Trigonal Mg3Hg4S2Se5 from first principles

Mg3Hg4S2Se5 was modelled from Mg3Zn4S2Se5 (R3m; itself made from ZnSe by substitution) by replacing Zn by Hg.

Method
VASP relaxed the cell in PBE, with PBE PAW potentials (Mg, S, Se, Hg), a 450 eV cutoff, Gaussian smearing of 0.02 eV. A copy was also relaxed with the machine-learned potential PET-OMAD-S.

Computing times, on virtual CPUs of a shared server
Method | k-points | One run
PBE (VASP) | 6×6×6 | 2.3 min on 4 CPUs
PET-OMAD-S | n/a | under 1 s on 1 CPU
One run is the wall time to compute the 14-atom cell from scratch, at fixed geometry with those k-points, plus any analysis of its bands, orbitals and charges, which differs between methods.

The formation energy's elemental references include the S8 molecule.

Structure
The crystal is trigonal (R3m). Its primitive cell in POSCAR format:
Mg3Hg4S2Se5
1.0
3.7202 0 2.1479
0 0 4.2957
-1.2401 -24.5295 -2.1479
Mg S Hg Se
3 2 4 5
Direct
0.282 0.282 0.8459
0.5689 0.5689 0.7068
0.8597 0.8597 0.579
0.8932 0.8932 0.6797
0.4671 0.4671 0.4013
0.9977 0.9977 0.9932
0.1452 0.1452 0.4357
0.4319 0.4319 0.2958
0.7148 0.7148 0.1444
0.3174 0.3174 0.9521
0.6042 0.6042 0.8127
0.1822 0.1822 0.5465
0.7514 0.7514 0.2541
0.0343 0.0343 0.1029

Properties
Formation energy (eV/atom): PBE gives −0.645, PET-OMAD-S gives −0.649
Volume per atom (Å³): PBE gives 28.00, PET-OMAD-S gives 26.63
Bulk modulus (GPa): PET-OMAD-S gives 50

It has no band gap in PBE.

Stability
At 0 K, PET-OMAD-S finds no imaginary vibration in a supercell of 56 atoms.